Relaxed structures: In4GaSb5

In In4GaSb5, every Ga atom was replaced by Al or Au. Each began in the structure of In4GaSb5, and the atoms and the lattice relaxed within its symmetry.

In4GaSb5 (I-4), relaxed in BEEF-vdW (VASP):
{"group": "I-4", "cell": {"a": 10.435, "c": 6.604}, "sites": [["Ga", "2d", 0, 0.5, 0.75], ["In", "8g", 0.1004, 0.7963, 0.2493], ["Sb", "2a", 0, 0, 0], ["Sb", "8g", 0.095, 0.3076, 0.5141]]}

In4GaSb5 (I-4), relaxed in r2SCAN+D3(BJ) (our DFT code):
{"group": "I-4", "cell": {"a": 10.17, "c": 6.439}, "sites": [["Ga", "2d", 0, 0.5, 0.75], ["In", "8g", 0.1004, 0.7962, 0.2495], ["Sb", "2a", 0, 0, 0], ["Sb", "8g", 0.0948, 0.3078, 0.5145]]}

In4GaSb5 (I-4), relaxed in r2SCAN0 (our DFT code):
{"group": "I-4", "cell": {"a": 10.146, "c": 6.421}, "sites": [["Ga", "2d", 0, 0.5, 0.75], ["In", "8g", 0.1004, 0.7965, 0.2496], ["Sb", "2a", 0, 0, 0], ["Sb", "8g", 0.0951, 0.3076, 0.5138]]}

In4AlSb5 (I-4), relaxed in r2SCAN+D3(BJ) (our DFT code):
{"group": "I-4", "cell": {"a": 10.183, "c": 6.444}, "sites": [["Al", "2d", 0, 0.5, 0.75], ["In", "8g", 0.1004, 0.7967, 0.2499], ["Sb", "2a", 0, 0, 0], ["Sb", "8g", 0.0953, 0.3073, 0.5131]]}

In4AlSb5 (I-4), relaxed in r2SCAN0 (our DFT code):
{"group": "I-4", "cell": {"a": 10.159, "c": 6.43}, "sites": [["Al", "2d", 0, 0.5, 0.75], ["In", "8g", 0.1005, 0.797, 0.2498], ["Sb", "2a", 0, 0, 0], ["Sb", "8g", 0.0955, 0.307, 0.5123]]}

In4AlSb5 (I-4), relaxed in HSE06 (our DFT code):
{"group": "I-4", "cell": {"a": 10.222, "c": 6.469}, "sites": [["Al", "2d", 0, 0.5, 0.75], ["In", "8g", 0.1005, 0.7969, 0.2498], ["Sb", "2a", 0, 0, 0], ["Sb", "8g", 0.0953, 0.3072, 0.5127]]}

In4AuSb5 (I-4), relaxed in PBEsol (our DFT code) (doubtful: the k-mesh, or the interpolation on it, may be too coarse):
{"group": "I-4", "cell": {"a": 10.233, "c": 6.378}, "sites": [["Au", "2d", 0, 0.5, 0.75], ["In", "8g", 0.0989, 0.7965, 0.254], ["Sb", "2a", 0, 0, 0], ["Sb", "8g", 0.0973, 0.3097, 0.5156]]}

In4AuSb5 (I-4), relaxed in BEEF-vdW (VASP) (doubtful: the k-mesh, or the interpolation on it, may be too coarse):
{"group": "I-4", "cell": {"a": 10.588, "c": 6.454}, "sites": [["Au", "2d", 0, 0.5, 0.75], ["In", "8g", 0.0959, 0.7951, 0.2539], ["Sb", "2a", 0, 0, 0], ["Sb", "8g", 0.0995, 0.3083, 0.5197]]}

In4AuSb5 (I-4), relaxed in r2SCAN+D3(BJ) (our DFT code) (doubtful: the k-mesh, or the interpolation on it, may be too coarse):
{"group": "I-4", "cell": {"a": 10.406, "c": 6.141}, "sites": [["Au", "2d", 0, 0.5, 0.75], ["In", "8g", 0.0916, 0.7928, 0.2544], ["Sb", "2a", 0, 0, 0], ["Sb", "8g", 0.1028, 0.3064, 0.5268]]}

In4AuSb5 (I-4), relaxed in HSE06 (our DFT code) (doubtful: the k-mesh, or the interpolation on it, may be too coarse):
{"group": "I-4", "cell": {"a": 10.479, "c": 6.132}, "sites": [["Au", "2d", 0, 0.5, 0.75], ["In", "8g", 0.0907, 0.7921, 0.2537], ["Sb", "2a", 0, 0, 0], ["Sb", "8g", 0.1034, 0.3056, 0.5292]]}

In4AuSb5 (I-4), held on the lattice of In4GaSb5, relaxed in r2SCAN (our DFT code):
{"group": "I-4", "cell": {"a": 10.226, "c": 6.473}, "sites": [["Au", "2d", 0, 0.5, 0.75], ["In", "8g", 0.1006, 0.797, 0.2528], ["Sb", "2a", 0, 0, 0], ["Sb", "8g", 0.096, 0.3095, 0.513]]}

In4AuSb5 (I-4), held on the lattice of In4GaSb5, relaxed in PBEsol (our DFT code):
{"group": "I-4", "cell": {"a": 10.173, "c": 6.438}, "sites": [["Au", "2d", 0, 0.5, 0.75], ["In", "8g", 0.1004, 0.7971, 0.2536], ["Sb", "2a", 0, 0, 0], ["Sb", "8g", 0.0962, 0.3102, 0.5135]]}

In4AuSb5 (I-4), held on the lattice of In4GaSb5, relaxed in r2SCAN+D3(BJ) (our DFT code):
{"group": "I-4", "cell": {"a": 10.171, "c": 6.438}, "sites": [["Au", "2d", 0, 0.5, 0.75], ["In", "8g", 0.1005, 0.7971, 0.2529], ["Sb", "2a", 0, 0, 0], ["Sb", "8g", 0.0962, 0.3093, 0.5129]]}

In4AuSb5 (I-4), held on the lattice of In4GaSb5, relaxed in HSE06 (our DFT code):
{"group": "I-4", "cell": {"a": 10.217, "c": 6.466}, "sites": [["Au", "2d", 0, 0.5, 0.75], ["In", "8g", 0.1009, 0.7972, 0.2526], ["Sb", "2a", 0, 0, 0], ["Sb", "8g", 0.096, 0.3093, 0.5124]]}
